Trigonal Ba3Sc2WO9 from first principles

Ba3Sc2WO9 was modelled from Ba3In2WO9 (P-3m1) by replacing In by Sc.

Structure relaxed by r2SCAN in our DFT code. Also run on that structure: the hybrid HSE06 (our DFT code). Relaxed separately: PBEsol (our DFT code).

Computing times, on virtual CPUs of a shared AMD EPYC server
Method | k-points | One run
r2SCAN (our DFT code) | 5×5×4 | 40 s on 1 CPU
PBEsol (our DFT code) | 5×5×4 | 26 s on 1 CPU
r2SCAN+D3(BJ) (our DFT code) | 5×5×4 | 20 s on 1 CPU
HSE06 (our DFT code) | 3×3×2 | 50 s on 1 CPU
HISS+SOC (our DFT code) | 3×3×2 | 3.4 min on 2 CPUs
HSE06+BSE (VASP) | 5×5×4 | not given
One run is the wall time to compute the 15-atom cell from scratch, at fixed geometry with those k-points, plus any analysis of its bands, orbitals and charges, which differs between methods. The time of a method with +BSE in its name includes its semilocal bands and screening, but not the run whose gap it borrows.

Spin-orbit coupling is left out of the properties listed below, though the crystal holds W. For the thermal conductivity, force constants were fitted to randomly displaced supercells, with k-meshes of their own, for the phonons' Boltzmann equation with three-phonon, four-phonon and isotope scattering. The crystal is perfect, ordered and at its 0 K volume, and conduction and scattering by electrons are left out. With r2SCAN or PBEsol, half of about 90 measured crystals came within a fifth and nine in ten within a factor of 2, not counting the softest and most anharmonic, for which no value is given. Heat that tunnels between modes is added, by Wigner's formula. A learned potential lacks long-range dipole forces, and is typically 10 to 25% from DFT.

Trigonal, P-3m1 (No. 164), with a = 5.823 Å, c = 7.149 Å
O 3e (0, 1/2, 0), 6i (0.3140, 0.1570, 0.345)
Sc 2d (2/3, 1/3, 0.157)
Ba 1a (0, 0, 0), 2d (1/3, 2/3, 0.324)
W 1b (0, 0, 1/2)

Property | Method and value
Band gap (eV) | r2SCAN gives 2.90, HSE06 gives 3.86, PBEsol gives 2.46
Formation energy (eV/atom) | r2SCAN gives −3.331, PBEsol gives −3.144
Volume per atom (Å³) | r2SCAN gives 14.00, PBEsol gives 13.73
Mean lattice thermal conductivity at 300 K (W/(m K)) | r2SCAN gives 5.20, PBEsol gives 4.26

In r2SCAN the gap is indirect; the valence edge is mainly O p; the conduction edge is mainly W d and Sc d. Excitons were added by the Bethe-Salpeter equation (HSE06+BSE, in VASP), on r2SCAN bands moved rigidly to the gap of HSE06. In tests, such excitons' binding energies lay 10 to 90% above those of published calculations. The ions are held still. In a polar crystal their screening weakens the real binding, at times severalfold if it is well under 1 eV. The equation's k-mesh and limited bands can put its refractive index 5% off, or 10% near the absorption edge. HSE06's gap is often 1 to 3 eV too narrow in a wide-gap crystal, and about 1 eV in a thin film, which puts the excitons too low by as much, and an index up to 15% too high. In HSE06+BSE, the lowest direct exciton's binding energy is 0.73 eV and the mean refractive index at 589 nm is 2.21. The binding energy counts from the smallest direct gap, and that exciton is dark or weak.

At 0 K, r2SCAN finds no imaginary vibration at the zone centre.